Tetragonal YCu2Ga2 from first principles

The starting structure is a calculated one from the Alexandria database (agm002266651).

r2SCAN: meta-GGA DFT (our DFT code), gave the structure
PBEsol: plane-wave DFT (GPAW), relaxed for itself
PET-OMat-S: machine-learned potential, relaxed for itself
LDA: plane-wave DFT (our DFT code), relaxed for itself

Computing times, on virtual CPUs of a shared AMD EPYC server
Method | k-points | One run
r2SCAN (our DFT code) | 9×9×4 | 97 s on 1 CPU
r2SCAN (VASP) | 9×9×4 | not given
PBEsol (GPAW) | 9×9×4 | not given
LDA (our DFT code) | 9×9×4 | 32 s on 1 CPU
mBEEF (VASP) | 9×9×4 | not given
r2SCAN+SOC (our DFT code) | 9×9×4 | 1.7 min on 4 CPUs
HSE06 (our DFT code) | 9×9×4 | 2.5 min on 12 CPUs
PET-OMat-S | n/a | under 1 s on 1 CPU
One run is the wall time to compute the 10-atom cell from scratch, at fixed geometry with those k-points, plus any analysis of its bands, orbitals and charges, which differs between methods.

The density of states is a broadened average over interpolated bands, and can be 20% or more from the value at the Fermi level itself.

Tetragonal, P4/nmm (No. 129, origin choice 1), with a = 4.076 Å, c = 10.103 Å
Cu 2a (0, 0, 0), 2c (0, 1/2, 0.3653)
Ga 2b (0, 0, 1/2), 2c (0, 1/2, 0.1306)
Y 2c (1/2, 0, 0.2478)

Property | Method and value
Formation energy (eV/atom) | r2SCAN gives −0.496, PBEsol gives −0.471, PET-OMat-S gives −0.443, LDA gives −0.490
Volume per atom (Å³) | r2SCAN gives 16.78, PBEsol gives 16.63, PET-OMat-S gives 17.18, LDA gives 15.89
Bulk modulus (GPa) | PET-OMat-S gives 91, LDA gives 117
Density of states at E_F (states/eV per atom) | r2SCAN gives 0.44, PBEsol gives 0.46, LDA gives 0.46
Highest phonon at Γ (cm⁻¹) | PBEsol gives 259, PET-OMat-S gives 245, LDA gives 264

It has no band gap in r2SCAN. It has none in HSE06 either.

At 0 K, PBEsol finds no imaginary vibration at the zone centre.